Relaxed structures from a DFT study of Re on Si's site in Si3N4 (P31c)

They can include metastable forms and reference structures, such as a clean host or a free molecule. Learned potentials proposed many of the starting structures, and made any amorphous part.

A periodic cell (N96ReSi71, charge -3, atomic moments summing to 1.7 μB), relaxed in r2SCAN:
168
Lattice="0 13.4278 0 11.6288 6.7139 0 -3.8763 6.7139 -11.2395" pbc="T T T"
Si -2.368 10.568 -11.235
Si 1.61 17.244 -11.238
Si 5.453 24.027 -11.203
N 5.292 13.274 -11.132
N -2.795 8.866 -11.045
N 1.235 11.299 -11.017
N -2.451 13.487 -10.997
N 1.216 15.555 -11.028
N -2.583 17.963 -11.042
N 5.111 18.137 -11.014
N 1.442 20.11 -11.024
N 5.073 22.31 -11.018
Re 6.557 16.663 -10.823
N 2.706 9.331 -9.703
N -1.67 11.123 -9.718
N 2.844 13.119 -9.717
N -1.137 16.037 -9.713
N 2.183 17.824 -9.692
N -0.959 19.772 -9.7
N 6.724 19.881 -9.702
N 6.078 24.613 -9.704
Si 1.323 12.304 -9.602
Si -1.634 12.86 -9.608
Si 6.164 13.128 -9.605
N 7.914 13.306 -9.614
N 0.006 13.425 -9.59
Si 0.336 15.123 -9.593
Si -2.479 18.927 -9.601
Si 5.21 18.999 -9.577
Si 2.273 19.561 -9.591
N 3.881 20.17 -9.567
Si 4.196 21.853 -9.595
N 6.33 14.992 -9.499
Si 8.042 15.046 -9.535
N -0.007 8.942 -8.747
N 3.88 15.653 -8.714
N 7.749 22.396 -8.74
Si 5.551 16.338 -8.617
Si 6.392 23.468 -8.465
Si -0.213 7.248 -8.428
Si 1.563 9.599 -8.434
Si -1.363 9.986 -8.447
Si 3.666 13.963 -8.411
Si -2.296 16.29 -8.433
Si 2.563 16.692 -8.414
Si 7.526 20.711 -8.436
N -2.612 8.818 -8.202
N 1.202 11.286 -8.214
N -2.456 13.459 -8.219
N 1.246 15.546 -8.204
N -2.605 17.967 -8.187
N 5.005 18.041 -8.177
N 1.432 20.167 -8.205
N 5.122 22.283 -8.209
N 5.208 13.262 -8.106
N -1.03 7.01 -6.896
N 2.172 9.034 -6.895
N -1.166 10.802 -6.907
N 6.608 10.796 -6.893
N 2.816 13.719 -6.885
N -1.682 15.722 -6.9
N 6.05 15.762 -6.921
N 2.686 17.527 -6.872
N 6.723 20.459 -6.899
Si 2.244 7.299 -6.779
Si 0.307 11.72 -6.792
Si 8.066 11.73 -6.811
N -0.008 13.419 -6.785
N 7.731 13.427 -6.802
Si -1.636 13.994 -6.793
Si 6.082 14.029 -6.818
Si 1.306 14.55 -6.786
Si 9.056 14.536 -6.794
Si 4.161 18.445 -6.776
Si 5.19 21.275 -6.797
N 3.866 20.163 -6.745
N 3.878 11.19 -5.919
N -0.011 17.902 -5.932
N 7.735 17.893 -5.926
Si 6.364 16.854 -5.651
Si -0.231 6.157 -5.614
Si 2.527 10.159 -5.623
Si 5.458 10.541 -5.625
Si 3.658 12.884 -5.623
Si -1.365 16.869 -5.635
Si 1.553 17.24 -5.609
Si 9.309 17.234 -5.636
Si 7.512 19.58 -5.631
N 1.412 6.692 -5.395
N 5.085 8.854 -5.403
N 1.241 11.31 -5.405
N 8.994 11.324 -5.418
N 5.288 13.432 -5.384
N 8.957 15.549 -5.407
N 1.189 15.555 -5.396
N 5.096 18.023 -5.389
N 9.164 20.094 -5.424
N -1.18 2.616 -4.124
N -1.037 6.406 -4.083
N 2.716 9.324 -4.101
N 6.06 11.115 -4.087
N 2.84 13.114 -4.081
N 6.579 16.048 -4.093
N 2.166 17.819 -4.072
N 9.959 17.795 -4.119
N 6.697 19.835 -4.107
Si 2.234 6.128 -3.97
N 3.863 6.71 -3.962
Si 4.192 8.411 -3.982
Si 1.306 12.3 -3.975
Si 9.057 12.293 -3.979
Si 6.112 12.852 -3.98
N -0.02 13.414 -3.986
N 7.745 13.426 -3.983
Si 0.278 15.123 -3.977
Si 8.052 15.129 -3.986
Si 5.179 19.012 -3.977
Si 9.982 19.525 -4.006
N 7.739 8.93 -3.169
N 0.002 8.945 -3.141
N 3.865 15.66 -3.127
Si 7.526 7.245 -2.829
Si -0.231 7.263 -2.802
Si 1.573 9.592 -2.825
Si 9.327 9.574 -2.801
Si 6.417 9.978 -2.815
Si 3.639 13.975 -2.8
Si 5.438 16.312 -2.816
Si 2.507 16.686 -2.795
Si 10.275 16.691 -2.815
N 1.416 6.736 -2.589
N 5.117 8.827 -2.595
N 1.21 11.274 -2.599
N 8.945 11.272 -2.617
N 5.284 13.44 -2.587
N 1.24 15.512 -2.606
N 8.985 15.549 -2.605
N 5.074 17.999 -2.59
N 9.121 20.045 -2.642
N 9.949 8.89 -1.412
N 2.723 4.054 -1.259
N 6.71 6.997 -1.297
N 2.22 9.015 -1.309
N 6.616 10.797 -1.284
N 2.838 13.741 -1.256
N 10.6 13.799 -1.271
N 6.038 15.73 -1.28
N 10.475 17.494 -1.281
Si 4.177 4.992 -1.16
N 3.874 6.699 -1.163
Si 9.973 7.234 -1.243
Si 2.246 7.287 -1.164
Si 5.194 7.824 -1.175
Si 0.321 11.688 -1.154
Si 8.112 11.72 -1.157
N -0.006 13.37 -1.188
N 7.754 13.438 -1.192
Si 6.13 13.996 -1.173
Si 1.264 14.53 -1.171
Si 9.057 14.577 -1.158
N 0.067 4.61 -0.451
N 3.911 11.174 -0.338
N 7.722 17.873 -0.33
Si 7.527 6.132 -0.017
Si 2.572 10.121 -0.024
Si 3.681 12.86 -0.008
Si 11.398 12.913 0
Si 6.39 16.85 0.001

A periodic cell (N96ReSi71, charge -2, atomic moments summing to 0.8 μB), relaxed in r2SCAN:
168
Lattice="0 13.4278 0 11.6288 6.7139 0 -3.8763 6.7139 -11.2395" pbc="T T T"
Si -2.3 10.567 -11.216
Si 7.522 19.705 -11.201
Si 5.453 24.027 -11.202
N 5.286 13.273 -11.11
N -2.796 8.884 -11.049
N 1.235 11.302 -11.02
N -2.443 13.507 -10.985
N 1.217 15.56 -11.026
N -2.585 17.965 -11.039
N 5.139 18.166 -11.033
N 1.437 20.117 -11.025
N 5.078 22.311 -11.017
Re 6.596 16.714 -10.936
N 2.706 9.334 -9.704
N -1.645 11.131 -9.705
N 2.842 13.114 -9.714
N -1.136 16.042 -9.706
N 2.188 17.829 -9.698
N -0.968 19.782 -9.702
N 6.714 19.913 -9.68
N 6.077 24.613 -9.7
Si 1.321 12.301 -9.599
Si -1.624 12.874 -9.594
Si 6.162 13.102 -9.6
N 7.905 13.294 -9.615
N 0.011 13.43 -9.587
Si 8.061 15.008 -9.558
Si 0.336 15.128 -9.592
Si -2.476 18.919 -9.596
Si 5.198 19.032 -9.589
Si 2.264 19.566 -9.594
N 3.872 20.177 -9.572
Si 4.196 21.863 -9.593
N 6.362 15.055 -9.528
N -0.003 8.94 -8.746
N 3.872 15.652 -8.746
N 7.757 22.405 -8.727
Si 5.524 16.312 -8.637
Si 6.395 23.471 -8.456
Si -0.211 7.247 -8.427
Si 1.567 9.598 -8.431
Si -1.35 9.986 -8.436
Si 3.661 13.963 -8.416
Si -2.287 16.296 -8.418
Si 2.554 16.692 -8.424
Si 7.529 20.728 -8.411
N -2.625 8.831 -8.221
N 1.202 11.285 -8.212
N -2.455 13.462 -8.209
N 1.245 15.548 -8.202
N -2.6 17.973 -8.176
N 5.043 18.023 -8.211
N 1.431 20.163 -8.204
N 5.125 22.284 -8.207
N 5.22 13.294 -8.119
N -1.034 7.017 -6.898
N 2.18 9.03 -6.894
N -1.163 10.801 -6.901
N 6.608 10.804 -6.889
N 2.824 13.729 -6.886
N -1.677 15.725 -6.884
N 6.046 15.768 -6.937
N 2.7 17.523 -6.885
N 6.724 20.463 -6.886
Si 2.249 7.294 -6.781
Si 0.311 11.721 -6.788
Si 8.069 11.733 -6.802
N -0.004 13.42 -6.782
N 7.733 13.432 -6.804
Si -1.632 13.996 -6.783
Si 6.086 14.033 -6.811
Si 9.053 14.545 -6.799
Si 1.308 14.552 -6.784
Si 4.182 18.435 -6.797
N 3.875 20.152 -6.763
Si 5.19 21.278 -6.793
N 3.878 11.194 -5.921
N -0.01 17.903 -5.919
N 7.74 17.895 -5.931
Si 6.371 16.854 -5.658
Si -0.232 6.162 -5.614
Si 2.529 10.159 -5.623
Si 5.456 10.544 -5.624
Si 3.658 12.886 -5.622
Si -1.363 16.866 -5.612
Si 1.561 17.246 -5.616
Si 9.312 17.239 -5.631
Si 7.517 19.58 -5.625
N 1.414 6.692 -5.396
N 5.08 8.857 -5.401
N 1.243 11.31 -5.402
N 8.996 11.324 -5.408
N 5.29 13.435 -5.386
N 1.19 15.56 -5.395
N 8.956 15.554 -5.411
N 5.105 18.025 -5.402
N 9.167 20.096 -5.416
N -1.182 2.613 -4.086
N -1.035 6.41 -4.079
N 2.716 9.328 -4.098
N 6.058 11.118 -4.085
N 2.84 13.119 -4.082
N 6.58 16.046 -4.101
N 2.173 17.823 -4.077
N 9.958 17.8 -4.113
N 6.7 19.832 -4.102
Si 2.236 6.131 -3.971
N 3.865 6.713 -3.967
Si 4.19 8.414 -3.979
Si 1.309 12.302 -3.976
Si 9.06 12.296 -3.974
Si 6.113 12.854 -3.98
N -0.015 13.417 -3.98
N 7.746 13.427 -3.98
Si 0.284 15.124 -3.976
Si 8.054 15.13 -3.988
Si 5.179 19.013 -3.987
Si 9.987 19.53 -4.001
N 7.73 8.931 -3.166
N 0.006 8.951 -3.135
N 3.864 15.661 -3.128
Si 7.521 7.245 -2.825
Si -0.226 7.271 -2.804
Si 1.576 9.601 -2.822
Si 9.302 9.574 -2.781
Si 6.408 9.983 -2.813
Si 3.643 13.976 -2.803
Si 5.44 16.313 -2.821
Si 2.512 16.689 -2.804
Si 10.277 16.696 -2.811
N 1.415 6.727 -2.581
N 5.114 8.829 -2.591
N 1.213 11.283 -2.595
N 8.951 11.275 -2.606
N 5.285 13.442 -2.587
N 1.232 15.529 -2.598
N 8.988 15.552 -2.606
N 5.074 18 -2.599
N 9.13 20.065 -2.637
N 2.726 4.067 -1.267
N 6.71 6.998 -1.292
N 9.856 8.883 -1.329
N 2.22 9.019 -1.307
N 6.616 10.802 -1.282
N 2.837 13.747 -1.257
N 10.604 13.8 -1.269
N 6.037 15.736 -1.283
N 10.474 17.505 -1.278
Si 4.19 5.001 -1.168
N 3.875 6.703 -1.163
Si 9.964 7.211 -1.222
Si 2.251 7.294 -1.165
Si 5.195 7.828 -1.172
Si 0.323 11.694 -1.152
Si 8.102 11.736 -1.161
N -0.007 13.383 -1.179
N 7.75 13.448 -1.192
Si 6.125 14.004 -1.175
Si 1.272 14.534 -1.176
Si 9.053 14.584 -1.161
N 0.09 4.639 -0.291
N 3.908 11.178 -0.336
N 7.723 17.874 -0.331
Si 7.519 6.129 -0.012
Si 2.571 10.124 -0.019
Si 5.483 10.534 0
Si 3.678 12.863 -0.008
Si 6.389 16.852 -0.001

A periodic cell (N96ReSi71, atomic moments summing to 0.9 μB), relaxed in r2SCAN:
168
Lattice="0 13.4278 0 11.6288 6.7139 0 -3.8763 6.7139 -11.2395" pbc="T T T"
Si 7.532 19.692 -11.219
N -2.85 8.912 -11.076
N 1.257 11.313 -11.022
N 5.3 13.39 -11.038
N -2.44 13.484 -10.993
N 1.207 15.562 -11.028
N -2.621 18.008 -11.031
N 5.13 18.046 -11.028
N 1.422 20.117 -11.024
N 5.075 22.27 -11.029
N 2.723 9.332 -9.707
N -1.657 11.113 -9.711
N 2.854 13.123 -9.711
N -1.151 16.049 -9.719
N 2.177 17.823 -9.71
N -1.032 19.84 -9.717
N 6.718 19.85 -9.695
N 6.062 24.532 -9.715
Si 1.324 12.305 -9.598
Si 6.12 12.838 -9.604
Si -1.623 12.861 -9.596
N 0.009 13.427 -9.592
N 7.758 13.399 -9.61
Si 0.318 15.129 -9.602
Si -2.553 19.001 -9.61
Si 5.191 18.995 -9.617
Si 2.249 19.558 -9.601
N 3.875 20.136 -9.594
Si 4.19 21.831 -9.6
Si 8.053 15.09 -9.541
N 6.621 16.009 -9.469
N 0.015 8.945 -8.758
N 3.863 15.668 -8.72
N 7.752 22.376 -8.748
Si -2.304 16.312 -8.451
Si -0.22 7.259 -8.433
Si 1.581 9.602 -8.435
Si -1.327 9.981 -8.432
Si 3.656 13.977 -8.428
Si 2.512 16.704 -8.428
Si 7.529 20.692 -8.423
Si 6.398 23.408 -8.436
Si 5.406 16.336 -8.34
N -2.576 8.794 -8.218
N 1.21 11.288 -8.215
N -2.457 13.44 -8.212
N 5.298 13.443 -8.216
N 1.238 15.54 -8.212
N -2.666 17.998 -8.222
N 5.073 18.023 -8.19
N 1.421 20.156 -8.214
N 5.12 22.252 -8.215
N -1.019 7.008 -6.897
N 2.181 9.024 -6.901
N -1.158 10.799 -6.904
N 6.589 10.805 -6.905
N 2.844 13.722 -6.899
N -1.687 15.734 -6.925
N 2.706 17.528 -6.897
N 6.721 20.444 -6.898
Si 2.239 7.291 -6.788
Si 0.313 11.722 -6.791
Si 8.061 11.723 -6.803
N -0.003 13.422 -6.786
N 7.749 13.426 -6.798
Si -1.633 14.001 -6.795
Si 6.114 13.998 -6.78
Si 1.316 14.543 -6.793
Si 9.081 14.532 -6.785
N 6.007 15.727 -6.824
Si 4.176 18.45 -6.779
N 3.868 20.148 -6.777
Si 5.191 21.261 -6.791
N 3.871 11.182 -5.936
N 0.004 17.902 -5.948
N 7.742 17.885 -5.933
Si -1.348 16.871 -5.667
Si -0.216 6.157 -5.62
Si 2.523 10.148 -5.627
Si 5.445 10.533 -5.625
Si 3.648 12.867 -5.619
Si 6.385 16.862 -5.59
Si 1.569 17.244 -5.624
Si 9.319 17.231 -5.635
Si 7.521 19.575 -5.631
N 1.422 6.69 -5.397
N 5.082 8.845 -5.407
N 1.245 11.309 -5.408
N 9.002 11.314 -5.424
N 5.294 13.382 -5.401
N 8.954 15.547 -5.41
N 1.21 15.555 -5.408
N 5.103 18.019 -5.395
N 9.167 20.101 -5.42
N -1.176 16.029 -4.158
N -1.027 6.396 -4.088
N 2.716 9.322 -4.101
N 6.057 11.104 -4.091
N 2.839 13.116 -4.086
N 6.596 16.042 -4.068
N 2.179 17.821 -4.089
N 9.959 17.794 -4.117
N 6.702 19.819 -4.109
Si 2.241 6.129 -3.974
N 3.868 6.707 -3.971
Si 4.187 8.407 -3.985
Si 1.308 12.299 -3.983
Si 9.066 12.296 -3.99
Si 6.116 12.835 -3.975
N -0.019 13.415 -3.981
N 7.747 13.416 -3.985
Si 0.295 15.118 -3.999
Si 8.062 15.117 -3.982
Si 5.18 19.011 -3.983
Si 9.986 19.521 -4.008
N 7.707 8.91 -3.2
N 0.008 8.941 -3.14
N 3.88 15.656 -3.138
Si 9.266 9.574 -2.932
Si 7.513 7.224 -2.833
Si -0.218 7.259 -2.815
Si 1.578 9.593 -2.826
Si 6.389 9.97 -2.822
Si 3.649 13.975 -2.812
Si 5.449 16.311 -2.803
Si 2.529 16.684 -2.828
Si 10.281 16.682 -2.826
N 1.423 6.726 -2.583
N 5.104 8.821 -2.593
N 1.213 11.276 -2.605
N 8.949 11.256 -2.628
N 5.288 13.438 -2.59
N 1.234 15.536 -2.614
N 8.996 15.534 -2.604
N 5.098 18.001 -2.595
N 9.117 20.024 -2.623
N 9.896 8.853 -1.509
N 2.765 4.057 -1.289
N 6.72 7.013 -1.288
N 2.202 9.029 -1.296
N 6.608 10.783 -1.289
N 2.834 13.761 -1.266
N 10.603 13.772 -1.282
N 6.058 15.731 -1.273
N 10.472 17.498 -1.288
Si 4.215 5.009 -1.174
N 3.878 6.704 -1.165
Si 9.979 7.167 -1.239
Si 2.254 7.3 -1.167
Si 5.191 7.833 -1.171
Si 0.324 11.688 -1.177
Si 8.096 11.701 -1.165
N -0.001 13.38 -1.184
N 7.751 13.413 -1.187
Si 6.125 13.993 -1.172
Si 1.278 14.538 -1.196
Si 9.054 14.546 -1.178
N 0.139 4.63 -0.36
N 3.884 11.194 -0.328
N 7.753 17.896 -0.319
Re 10.526 9.93 -0.067
Si 1.635 3.864 -0.013
Si 7.526 6.155 -0.008
Si 2.542 10.148 -0.015
Si 5.459 10.535 -0.012
Si 3.655 12.879 -0.006
Si 6.406 16.859 0
Si 9.323 17.239 -0.008

A periodic cell (N96ReSi71, charge +2, atomic moments summing to 0.9 μB), relaxed in r2SCAN:
168
Lattice="0 13.4278 0 11.6288 6.7139 0 -3.8763 6.7139 -11.2395" pbc="T T T"
Si 7.561 19.752 -11.232
N -2.867 8.926 -11.088
N 1.249 11.314 -11.027
N 5.296 13.391 -11.031
N -2.427 13.478 -11.004
N 1.212 15.567 -11.031
N -2.623 18.015 -11.029
N 5.138 18.049 -11.037
N 1.421 20.124 -11.026
N 5.08 22.273 -11.027
N 2.714 9.334 -9.714
N -1.684 11.12 -9.71
N 2.853 13.119 -9.712
N -1.153 16.049 -9.721
N 2.211 17.829 -9.725
N 6.731 19.835 -9.712
N -1.042 19.852 -9.72
N 6.063 24.532 -9.717
Si 1.323 12.302 -9.601
Si 6.116 12.83 -9.6
Si -1.613 12.87 -9.592
N 0.013 13.429 -9.597
N 7.754 13.404 -9.604
Si 0.316 15.132 -9.607
Si 8.105 15.07 -9.555
N 6.583 15.979 -9.599
Si -2.551 18.998 -9.605
Si 2.242 19.565 -9.604
N 3.877 20.145 -9.597
Si 4.185 21.854 -9.6
Si 5.193 19.052 -9.544
N 0.003 8.948 -8.761
N 7.753 22.377 -8.755
N 3.853 15.659 -8.743
Si -0.218 7.261 -8.437
Si 1.574 9.603 -8.437
Si -1.326 9.992 -8.423
Si 3.646 13.965 -8.429
Si -2.3 16.313 -8.449
Si 2.502 16.703 -8.435
Si 7.538 20.7 -8.416
Si 6.4 23.409 -8.435
Si 5.381 16.297 -8.343
N -2.602 8.819 -8.216
N 1.202 11.288 -8.22
N -2.455 13.443 -8.216
N 5.303 13.462 -8.224
N 1.233 15.545 -8.215
N -2.665 17.998 -8.217
N 5.085 17.997 -8.206
N 1.421 20.155 -8.218
N 5.122 22.251 -8.219
N -1.021 7.014 -6.906
N 2.184 9.025 -6.908
N -1.16 10.807 -6.9
N 6.593 10.806 -6.907
N 2.846 13.726 -6.9
N -1.688 15.739 -6.919
N 6.044 15.728 -6.861
N 2.713 17.522 -6.908
N 6.718 20.439 -6.906
Si 2.242 7.293 -6.792
Si 0.316 11.726 -6.791
Si 8.063 11.72 -6.797
N -0.002 13.426 -6.789
N 7.756 13.425 -6.795
Si -1.629 14.006 -6.795
Si 6.122 13.99 -6.781
Si 1.315 14.545 -6.796
Si 9.08 14.534 -6.779
Si 4.176 18.445 -6.774
N 3.873 20.142 -6.791
Si 5.19 21.265 -6.791
N 3.875 11.184 -5.941
N 0.003 17.904 -5.947
N 7.748 17.892 -5.939
Si -1.345 16.869 -5.657
Si -0.214 6.161 -5.629
Si 2.524 10.15 -5.632
Si 5.446 10.535 -5.631
Si 3.649 12.868 -5.62
Si 6.4 16.865 -5.6
Si 1.571 17.248 -5.629
Si 9.32 17.239 -5.63
Si 7.528 19.58 -5.634
N 1.423 6.691 -5.406
N 5.086 8.847 -5.408
N 1.247 11.31 -5.41
N 9 11.306 -5.415
N 5.296 13.391 -5.406
N 1.211 15.56 -5.413
N 8.956 15.553 -5.41
N 5.115 18.017 -5.405
N 9.17 20.113 -5.419
N -1.024 6.403 -4.095
N 2.715 9.327 -4.104
N 6.063 11.105 -4.094
N 2.842 13.12 -4.088
N -1.166 16.029 -4.133
N 6.591 16.038 -4.08
N 2.183 17.827 -4.097
N 9.95 17.809 -4.109
N 6.71 19.826 -4.111
Si 2.244 6.133 -3.983
N 3.871 6.71 -3.98
Si 4.184 8.41 -3.99
Si 1.313 12.301 -3.988
Si 9.076 12.306 -4.002
Si 6.116 12.839 -3.982
N -0.009 13.42 -3.982
N 7.751 13.416 -3.977
Si 0.309 15.117 -4.005
Si 8.062 15.121 -3.986
Si 5.183 19.015 -3.989
Si 9.996 19.536 -4.012
N 7.725 8.923 -3.168
N 0.005 8.949 -3.132
N 3.874 15.659 -3.135
Si 9.278 9.58 -2.923
Si 7.511 7.231 -2.831
Si -0.214 7.268 -2.831
Si 1.579 9.603 -2.828
Si 6.381 9.969 -2.832
Si 3.652 13.976 -2.818
Si 5.446 16.314 -2.813
Si 2.527 16.692 -2.838
Si 10.28 16.695 -2.825
N 1.423 6.728 -2.588
N 5.108 8.823 -2.598
N 1.216 11.286 -2.605
N 8.984 11.269 -2.61
N 5.292 13.439 -2.593
N 8.995 15.542 -2.606
N 1.226 15.551 -2.609
N 5.092 18.003 -2.604
N 9.14 20.088 -2.626
N 9.899 8.903 -1.403
N 2.746 4.074 -1.292
N 6.723 7.015 -1.288
N 2.203 9.035 -1.298
N 6.605 10.788 -1.29
N 2.836 13.768 -1.268
N 10.593 13.757 -1.289
N 6.06 15.738 -1.281
N 10.471 17.515 -1.288
Si 4.217 5.016 -1.181
N 3.883 6.709 -1.171
Si 9.982 7.149 -1.219
Si 2.267 7.31 -1.186
Si 5.195 7.836 -1.174
Si 0.328 11.693 -1.179
Si 8.038 11.735 -1.24
N 0 13.395 -1.178
N 7.751 13.425 -1.178
Si 6.111 14.009 -1.173
Si 1.285 14.54 -1.21
Si 9.054 14.567 -1.182
N 0.115 4.626 -0.389
N 3.881 11.201 -0.321
N 7.753 17.898 -0.324
Si 1.657 3.851 -0.004
Si 7.519 6.151 -0.009
Re 10.406 10.1 -0.043
Si 2.538 10.151 -0.014
Si 5.448 10.538 -0.009
Si 3.651 12.887 -0.005
Si 6.402 16.866 -0.007
Si 9.323 17.245 -0.012

A periodic cell (N96ReSi71, charge -5), relaxed in r2SCAN:
168
Lattice="0 13.4278 0 11.6288 6.7139 0 -3.8763 6.7139 -11.2395" pbc="T T T"
Si -2.324 10.486 -11.21
Si 1.611 17.25 -11.226
N 5.117 18.239 -11.16
Si 7.514 19.514 -11.231
Si 2.521 23.579 -11.215
Si 5.461 24.029 -11.189
N 5.309 13.31 -11.119
N -2.59 17.982 -11.055
N -2.288 8.777 -11.009
N 1.237 11.315 -11.007
N -2.456 13.445 -11.017
N 1.222 15.558 -11.012
N 1.455 20.097 -11.031
N 5.084 22.308 -11.017
Re 6.34 16.576 -10.621
N 2.722 9.337 -9.692
N -1.633 11.129 -9.704
N 2.838 13.135 -9.714
N 7.908 13.384 -9.689
Si 8.028 15.199 -9.729
N -1.156 16.042 -9.718
N 2.174 17.82 -9.681
N -0.944 19.756 -9.71
N 6.767 19.854 -9.691
N 6.085 24.619 -9.698
Si 1.317 12.315 -9.594
Si -1.641 12.85 -9.612
Si 6.17 13.194 -9.573
N 0 13.438 -9.585
Si 0.32 15.135 -9.584
Si 5.478 18.645 -9.576
Si -2.506 18.985 -9.631
Si 2.33 19.566 -9.59
N 3.913 20.126 -9.555
Si 4.204 21.78 -9.598
N 6.238 14.983 -9.318
N 0.001 8.946 -8.726
N 7.739 22.399 -8.739
N 3.817 15.655 -8.61
Si -1.377 9.972 -8.452
Si 5.496 16.345 -8.479
Si 6.377 23.468 -8.467
Si -0.214 7.25 -8.444
Si 1.567 9.604 -8.436
Si 3.642 13.963 -8.386
Si -2.316 16.313 -8.444
Si 2.523 16.715 -8.376
Si 7.522 20.706 -8.446
N -2.643 8.834 -8.242
N 1.206 11.297 -8.206
N -2.452 13.472 -8.218
N 1.194 15.571 -8.176
N -2.638 17.995 -8.221
N 1.43 20.165 -8.209
N 5.114 22.283 -8.208
N 5.163 13.226 -8.071
N 4.959 18.034 -8.063
N -1.051 7.018 -6.913
N 2.164 9.045 -6.888
N -1.176 10.805 -6.904
N 6.599 10.795 -6.892
N 2.774 13.703 -6.875
N -1.702 15.742 -6.904
N 6.723 20.47 -6.892
Si 2.227 7.311 -6.785
Si 0.294 11.723 -6.792
Si 8.048 11.747 -6.837
N -0.027 13.424 -6.778
N 7.71 13.436 -6.829
Si -1.65 14.009 -6.793
Si 6.065 14.04 -6.824
Si 1.28 14.558 -6.772
Si 9.025 14.562 -6.849
N 6.005 15.767 -6.818
N 2.64 17.559 -6.838
Si 5.183 21.278 -6.802
Si 4.115 18.474 -6.714
N 3.845 20.189 -6.699
N 3.867 11.187 -5.919
N -0.034 17.919 -5.924
N 7.718 17.909 -5.899
Si -0.25 6.181 -5.627
Si 2.515 10.164 -5.62
Si 5.45 10.544 -5.628
Si 3.647 12.88 -5.633
Si -1.382 16.881 -5.635
Si 6.343 16.879 -5.596
Si 9.297 17.24 -5.638
Si 1.52 17.253 -5.588
Si 7.504 19.598 -5.619
N 1.395 6.708 -5.395
N 5.082 8.859 -5.398
N 1.229 11.314 -5.402
N 8.983 11.343 -5.449
N 5.273 13.428 -5.387
N 1.169 15.566 -5.383
N 8.941 15.556 -5.423
N 9.156 20.11 -5.415
N 5.069 18.042 -5.335
N -1.189 2.634 -4.12
N -1.048 6.424 -4.093
N 2.708 9.335 -4.094
N 6.048 11.126 -4.092
N 2.835 13.122 -4.098
N 2.146 17.835 -4.065
N 9.948 17.805 -4.115
N 6.698 19.854 -4.086
Si 2.222 6.143 -3.971
Si 4.185 8.422 -3.978
Si 1.3 12.313 -3.978
Si 9.041 12.317 -4.017
Si 6.11 12.866 -3.994
N -0.026 13.425 -3.987
N 7.736 13.447 -4.023
Si 0.271 15.136 -3.95
Si 8.059 15.143 -3.984
N 6.593 16.078 -4.046
Si 9.975 19.54 -3.99
N 3.853 6.724 -3.94
Si 5.178 19.035 -3.943
N 7.728 8.943 -3.174
N -0.003 8.952 -3.132
N 3.866 15.675 -3.114
Si -0.242 7.266 -2.795
Si 7.542 7.261 -2.812
Si 1.565 9.6 -2.816
Si 9.311 9.607 -2.798
Si 6.405 9.989 -2.82
Si 3.652 13.972 -2.822
Si 5.437 16.334 -2.787
Si 2.506 16.71 -2.781
Si 10.276 16.706 -2.806
N 8.89 11.297 -2.677
N 1.409 6.749 -2.594
N 5.108 8.835 -2.59
N 1.2 11.282 -2.607
N 5.298 13.467 -2.606
N 1.257 15.518 -2.596
N 9.007 15.544 -2.603
N 5.087 18.022 -2.563
N 9.139 20.071 -2.618
N 9.915 8.952 -1.402
N 2.713 4.128 -1.282
N 6.718 7.018 -1.284
N 2.208 9.019 -1.303
N 6.588 10.815 -1.3
N 7.731 13.488 -1.256
N 2.87 13.643 -1.32
N 10.61 13.754 -1.269
N 6.022 15.754 -1.254
N 10.474 17.521 -1.279
N 3.877 6.721 -1.154
Si 2.236 7.284 -1.159
Si 10.013 7.309 -1.209
Si 5.196 7.838 -1.165
Si 0.318 11.731 -1.161
Si 8.07 11.774 -1.218
N 0.032 13.421 -1.202
Si 6.12 14.021 -1.174
Si 4.174 5.014 -1.147
Si 1.367 14.538 -1.143
Si 9.074 14.561 -1.148
N 0.05 4.456 -0.287
N 3.911 11.157 -0.334
N 7.731 17.89 -0.316
Si 7.548 6.154 -0.005
Si 2.557 10.135 -0.023
Si 3.698 12.846 -0.017
